Relaxed structures: MnCo2Si

In MnCo2Si, one Si atom in 8 was replaced by Al, Zn or Ge. All runs used one cell of 32 atoms, in which the atoms and the lattice relaxed.

Al substituting for Si in MnCo2Si (Fm-3m), 1 in 8, spin-polarized, relaxed in PBEsol (VASP):
{"group": "Fm-3m", "cell": {"a": 11.134}, "sites": [["Al", "4b", 0, 0, 0.5], ["Co", "32f", 0.1247, 0.1247, 0.1247], ["Co", "32f", 0.1271, 0.1271, 0.3729], ["Mn", "8c", 0.25, 0.25, 0.25], ["Mn", "24e", 0, 0, 0.2509], ["Si", "4a", 0, 0, 0], ["Si", "24d", 0, 0.25, 0.25]]}

Zn substituting for Si in MnCo2Si (Fm-3m), 1 in 8, spin-polarized, relaxed in PBEsol (VASP):
{"group": "Fm-3m", "cell": {"a": 11.124}, "sites": [["Co", "32f", 0.1245, 0.1245, 0.1245], ["Co", "32f", 0.1281, 0.1281, 0.3719], ["Mn", "8c", 0.25, 0.25, 0.25], ["Mn", "24e", 0, 0, 0.2521], ["Si", "4a", 0, 0, 0], ["Si", "24d", 0, 0.25, 0.25], ["Zn", "4b", 0, 0, 0.5]]}

Ge substituting for Si in MnCo2Si (Fm-3m), 1 in 8, spin-polarized, relaxed in PBEsol (VASP):
{"group": "Fm-3m", "cell": {"a": 11.143}, "sites": [["Co", "32f", 0.1249, 0.1249, 0.1249], ["Co", "32f", 0.1265, 0.1265, 0.3735], ["Ge", "4b", 0, 0, 0.5], ["Mn", "8c", 0.25, 0.25, 0.25], ["Mn", "24e", 0, 0, 0.2495], ["Si", "4a", 0, 0, 0], ["Si", "24d", 0, 0.25, 0.25]]}
